Crystal record: LuCo9Ge2 (I41/amd)

The starting structure is that of TbCo9Si2 (I41/amd), with Tb replaced by Lu, and Si replaced by Ge.

Method
VASP relaxed the atoms and the lattice in PBE, with PBE PAW potentials (Co, Ge_d, Lu_3), a 520 eV cutoff, Gaussian smearing of 0.1 eV and 5×5×5 k-points along the computed cell's own vectors. The spins are collinear and spin–orbit coupling is left out, so no moment has an orbital part. An atom's moment is the part within a sphere round it, so the atoms' moments needn't add up to the cell's. In a test, such moments on V to Ni lay typically 0.2 to 0.4 μB from measured ordered moments.

Computing times, on virtual CPUs of a shared Intel Xeon server
Method | k-points | Work | Runs | Total CPU time
PBE (VASP) | 5×5×5 | 1 cell of 24 atoms, relaxed | 2 | 2.1 h
A total includes any relaxation, mostly from another method's geometry, and further runs for band edges, spin states, other properties or references, whose cells and meshes can differ.

The PBE formation energy is against the pure elements, each relaxed by the same method, and has no fitted corrections. In a test on known compounds, such values lay typically 0.05 eV per atom from measured enthalpies, and over 0.18 in one case of ten. It doesn't show whether the crystal is stable against other compounds.

Structure
The crystal is tetragonal (I41/amd). Its 24-atom cell in JSON:
{"lattice_angstrom": [[-4.8574, 4.8574, 3.1908], [4.8574, -4.8574, 3.1908], [4.8574, 4.8574, -3.1908]], "species": ["Co", "Co", "Co", "Co", "Co", "Co", "Co", "Co", "Co", "Co", "Co", "Co", "Co", "Co", "Co", "Co", "Co", "Co", "Ge", "Ge", "Ge", "Ge", "Lu", "Lu"], "fractional": [[0.75, 0.25, 0.5], [0.0, 0.0, 0.0], [0.0113, 0.6801, 0.0865], [0.5936, 0.6801, 0.6688], [0.4301, 0.2613, 0.5865], [0.6748, 0.2613, 0.8312], [0.0113, 0.9248, 0.3312], [0.5936, 0.9248, 0.9135], [0.4301, 0.8436, 0.1688], [0.6748, 0.8436, 0.4135], [0.7387, 0.5699, 0.4135], [0.1564, 0.5699, 0.8312], [0.3199, 0.9887, 0.9135], [0.0752, 0.9887, 0.6688], [0.7387, 0.3252, 0.1688], [0.1564, 0.3252, 0.5865], [0.3199, 0.4064, 0.3312], [0.0752, 0.4064, 0.0865], [0.875, 0.625, 0.75], [0.375, 0.125, 0.25], [0.875, 0.125, 0.75], [0.875, 0.125, 0.25], [0.5, 0.5, 0.0], [0.25, 0.75, 0.5]]}

Spin moments in μB, in the same order of atoms:
PBE: 0.92 0.92 1.21 1.21 1.21 1.21 1.21 1.21 1.21 1.21 1.21 1.21 1.21 1.21 1.21 1.21 1.21 1.21 −0.08 −0.08 −0.08 −0.08 −0.20 −0.20

Results
Property | Method and value
Net spin moment of the 24-atom cell | PBE gives 20.09 μB
Formation energy | PBE gives −0.162 eV/atom
Volume | PBE gives 12.55 Å³ per atom

In PBE the state given has parallel spins, and no gap or one of under 0.1 eV. Its spins started with sizes of 2.5 μB on Co. The crystal was relaxed from a start with parallel spins. No other order was tried, so the true one is left open. The relaxation kept the symmetry of the atoms and their starting spins. Any distortions of under 0.02 Å were then averaged out.